MgCd2Zn3O6 (Pm)

MgCd2Zn3O6 was built from MgZnO2 (Pm; itself made from MgO by substitution) by replacing 66.7% of the Mg by Cd in an ordered pattern.

Method
We optimised the atoms and lattice with plane-wave PBE in VASP, keeping the symmetry. For comparison we relaxed it with the machine-learned potential MACE-MPA-0.

Computing times, on virtual CPUs of a shared server
Method | k-points | One run
PBE (VASP) | 6×11×5 | 3.5 min on 4 CPUs
MACE-MPA-0 | n/a | under 1 s on 1 CPU
One run is the wall time to compute the 12-atom cell from scratch, at fixed geometry with those k-points, plus any analysis of its bands, orbitals and charges, which differs between methods.

A machine-learned potential finds that this structure, once disturbed, distorts and gains at least 6 meV per atom.

Structure
data_MgCd2Zn3O6
_symmetry_space_group_name_H-M 'Pm'
_symmetry_Int_Tables_number 6
_cell_length_a 5.529
_cell_length_b 3.183
_cell_length_c 7.988
_cell_angle_alpha 90
_cell_angle_beta 91.75
_cell_angle_gamma 90
loop_
_atom_site_label
_atom_site_fract_x
_atom_site_fract_y
_atom_site_fract_z
O1 0.5959 0 0.87
O2 0.1351 0.5 0.799
O3 0.046 0 0.4884
O4 0.838 0.5 0.1713
O5 0.5348 0.5 0.5361
O6 0.3142 0 0.1809
Cd1 0.9901 0 0.9815
Mg1 0.1574 0.5 0.321
Cd2 0.6623 0 0.3371
Zn1 0.5044 0.5 0.0081
Zn2 0.3518 0 0.6738
Zn3 0.8699 0.5 0.6329

Mg has 5 O at 2.10 to 2.18 Å; Cd has 6 O at 2.26 to 2.41 Å.

Stability
At 0 K, MACE-MPA-0 finds it unstable, with imaginary vibration at the zone centre (down to 86i cm⁻¹).

Properties
Method | Band gap (eV) | Formation energy (eV/atom) | Volume per atom (Å³)
PBE | 0.28 | −1.367 | 11.71
MACE-MPA-0 | n/a | −1.502 | 11.61